Relaxed structures: Zr2PtPdGa2

In Zr2PtPdGa2, a fraction x of the Ga atoms was replaced by Al. Every composition used one cell of 12 atoms with 4 of these sites, and the atoms and the lattice relaxed.

Zr2PtPdGa2 (Amm2), relaxed in r2SCAN:
{"group": "Amm2", "cell": {"a": 5.906, "b": 4.476, "c": 7.758}, "sites": [["Ga", "2a", 0, 0, 0.6665], ["Ga", "2b", 0.5, 0, 0.3335], ["Pd", "2a", 0, 0, 0.3333], ["Pt", "2b", 0.5, 0, 0.6667], ["Zr", "4c", 0.251, 0, 0]]}

Zr2PtPdGa2 (Amm2), relaxed in PBEsol:
{"group": "Amm2", "cell": {"a": 5.793, "b": 4.463, "c": 7.733}, "sites": [["Ga", "2a", 0, 0, 0.6665], ["Ga", "2b", 0.5, 0, 0.3335], ["Pd", "2a", 0, 0, 0.3333], ["Pt", "2b", 0.5, 0, 0.6667], ["Zr", "4c", 0.2508, 0, 0]]}

Zr4Pt2Pd2AlGa3 (Imm2), relaxed in PBEsol:
{"group": "Imm2", "cell": {"a": 4.471, "b": 11.578, "c": 7.747}, "sites": [["Al", "2b", 0, 0.5, 0.6688], ["Ga", "2a", 0, 0, 0.6643], ["Ga", "4d", 0, 0.2445, 0.3333], ["Pd", "4d", 0, 0.2534, 0.6666], ["Pt", "2a", 0, 0, 0.3297], ["Pt", "2b", 0, 0.5, 0.3376], ["Zr", "4d", 0, 0.1252, 0.9946], ["Zr", "4d", 0, 0.375, 0.0052]]}

Zr2PtPdAlGa (Amm2), relaxed in r2SCAN:
{"group": "Amm2", "cell": {"a": 5.848, "b": 4.508, "c": 7.812}, "sites": [["Al", "2a", 0, 0, 0.6666], ["Ga", "2b", 0.5, 0, 0.3334], ["Pd", "2a", 0, 0, 0.3334], ["Pt", "2b", 0.5, 0, 0.6667], ["Zr", "4c", 0.253, 0, 0]]}

Zr2PtPdAlGa (Amm2), relaxed in PBEsol:
{"group": "Amm2", "cell": {"a": 5.727, "b": 4.499, "c": 7.794}, "sites": [["Al", "2a", 0, 0, 0.6667], ["Ga", "2b", 0.5, 0, 0.3333], ["Pd", "2a", 0, 0, 0.3334], ["Pt", "2b", 0.5, 0, 0.6667], ["Zr", "4c", 0.2529, 0, 0]]}

Zr4Pt2Pd2Al3Ga (Imm2), relaxed in PBEsol:
{"group": "Imm2", "cell": {"a": 4.512, "b": 11.418, "c": 7.813}, "sites": [["Al", "2a", 0, 0, 0.6689], ["Al", "4d", 0, 0.2555, 0.3332], ["Ga", "2b", 0, 0.5, 0.6645], ["Pd", "4d", 0, 0.2465, 0.6665], ["Pt", "2a", 0, 0, 0.3376], ["Pt", "2b", 0, 0.5, 0.3297], ["Zr", "4d", 0, 0.1236, 0.0057], ["Zr", "4d", 0, 0.3755, 0.9943]]}

Zr2PtPdAl2 (Amm2), relaxed in r2SCAN:
{"group": "Amm2", "cell": {"a": 5.79, "b": 4.536, "c": 7.861}, "sites": [["Al", "2a", 0, 0, 0.6667], ["Al", "2b", 0.5, 0, 0.3333], ["Pd", "2a", 0, 0, 0.3334], ["Pt", "2b", 0.5, 0, 0.6666], ["Zr", "4c", 0.2511, 0, 0]]}

Zr2PtPdAl2 (Amm2), relaxed in PBEsol:
{"group": "Amm2", "cell": {"a": 5.67, "b": 4.53, "c": 7.845}, "sites": [["Al", "2a", 0, 0, 0.6667], ["Al", "2b", 0.5, 0, 0.3333], ["Pd", "2a", 0, 0, 0.3333], ["Pt", "2b", 0.5, 0, 0.6667], ["Zr", "4c", 0.2509, 0, 0]]}
